Relaxed structures: HfZrVSe6

Sheets with different numbers of (0001) layers were taken from layered HfZrVSe6, stacked as in the bulk. Each sheet stands free in vacuum, and its atoms and in-plane lattice relaxed.

HfZrVSe6 (P3m1), spin-polarized, relaxed in PBE+D3(BJ) (GPAW):
{"group": "P3m1", "cell": {"a": 4.18, "c": 13.206}, "sites": [["Hf", "1c", "2/3", "1/3", 0.3689], ["Se", "1a", 0, 0, 0.266], ["Se", "1a", 0, 0, 0.7399], ["Se", "1b", "1/3", "2/3", 0.4617], ["Se", "1b", "1/3", "2/3", 0.8701], ["Se", "1c", "2/3", "1/3", 0.0683], ["Se", "1c", "2/3", "1/3", 0.5939], ["V", "1b", "1/3", "2/3", 0.6664], ["Zr", "1a", 0, 0, 0.9648]]}

A sheet of HfZrVSe6 (P3m1), 1 layer, spin-polarized, relaxed in PBE+D3(BJ) (GPAW):
9
Lattice="4.1286 0 0 -2.0643 3.5755 0 0 0 23.6201" pbc="T T F"
Se 0 0 6.342
Hf 2.064 1.192 7.758
Se 0 2.384 9.031
Se 2.064 1.192 10.831
V 0 2.384 11.796
Se 0 0 12.78
Se 0 2.384 14.534
Zr 0 0 15.825
Se 2.064 1.192 17.251

A sheet of HfZrVSe6 (P3m1), 2 layers, spin-polarized, relaxed in PBE+D3(BJ) (GPAW):
18
Lattice="4.1579 0 0 -2.079 3.6009 0 0 0 36.9594" pbc="T T F"
Se 0 0 6.456
Hf 2.079 1.2 7.861
Se 0 2.401 9.1
Se 2.079 1.2 10.867
V 0 2.401 11.809
Se 0 0 12.808
Se 0 2.401 14.541
Zr 0 0 15.814
Se 2.079 1.2 17.187
Se 0 0 19.753
Hf 2.079 1.2 21.116
Se 0 2.401 22.366
Se 2.079 1.2 24.127
V 0 2.401 25.116
Se 0 0 26.071
Se 0 2.401 27.807
Zr 0 0 29.067
Se 2.079 1.2 30.48
